Relaxed structures: Ti3MoSi3Ge

Biaxial strain was applied to Ti3MoSi3Ge in the (001) plane. Positive strain is tensile. Indices refer to the conventional cell of the ordered crystal (Pm). The atoms and the rest of the lattice relaxed, so that the only stress is the imposed one.

Ti3MoSi3Ge (Pm), -1.5% biaxial strain in the (001) plane, relaxed in PBE (Quantum ESPRESSO):
{"group": "Pm", "cell": {"a": 4.942, "b": 3.575, "c": 7.142, "beta": 109.75}, "sites": [["Ge", "1b", 0.881, 0.5, 0.2924], ["Mo", "1b", 0.4287, 0.5, 0.4382], ["Si", "1a", 0.5196, 0, 0.2077], ["Si", "1a", 0.5311, 0, 0.7106], ["Si", "1b", 0.8651, 0.5, 0.7896], ["Ti", "1a", 0.9741, 0, 0.0576], ["Ti", "1a", 0.9869, 0, 0.5771], ["Ti", "1b", 0.4075, 0.5, 0.927]]}

Ti3MoSi3Ge (Pm), +1.5% biaxial strain in the (001) plane, relaxed in PBE (Quantum ESPRESSO):
{"group": "Pm", "cell": {"a": 5.093, "b": 3.684, "c": 6.961, "beta": 110.99}, "sites": [["Ge", "1b", 0.8784, 0.5, 0.2933], ["Mo", "1b", 0.4244, 0.5, 0.4326], ["Si", "1a", 0.5241, 0, 0.2073], ["Si", "1a", 0.5338, 0, 0.7097], ["Si", "1b", 0.8596, 0.5, 0.7894], ["Ti", "1a", 0.9793, 0, 0.0639], ["Ti", "1a", 0.9902, 0, 0.5807], ["Ti", "1b", 0.4042, 0.5, 0.9232]]}

Ti3MoSi3Ge (Pm), +3% biaxial strain in the (001) plane, relaxed in PBE (Quantum ESPRESSO):
{"group": "Pm", "cell": {"a": 5.168, "b": 3.739, "c": 6.885, "beta": 111.65}, "sites": [["Ge", "1b", 0.878, 0.5, 0.2938], ["Mo", "1b", 0.4233, 0.5, 0.4301], ["Si", "1a", 0.5256, 0, 0.2074], ["Si", "1a", 0.5342, 0, 0.7088], ["Si", "1b", 0.8574, 0.5, 0.7893], ["Ti", "1a", 0.9813, 0, 0.0666], ["Ti", "1a", 0.991, 0, 0.5827], ["Ti", "1b", 0.4033, 0.5, 0.9214]]}

Ti3MoSi3Ge (Pm), +3% biaxial strain in the (001) plane, other dimensions held, relaxed in PBE (Quantum ESPRESSO):
{"group": "Pm", "cell": {"a": 5.168, "b": 3.739, "c": 7.071, "beta": 110.9}, "sites": [["Ge", "1b", 0.8808, 0.5, 0.2939], ["Mo", "1b", 0.4276, 0.5, 0.4338], ["Si", "1a", 0.523, 0, 0.2084], ["Si", "1a", 0.5331, 0, 0.7089], ["Si", "1b", 0.8589, 0.5, 0.7885], ["Ti", "1a", 0.9767, 0, 0.0623], ["Ti", "1a", 0.989, 0, 0.5806], ["Ti", "1b", 0.405, 0.5, 0.9236]]}
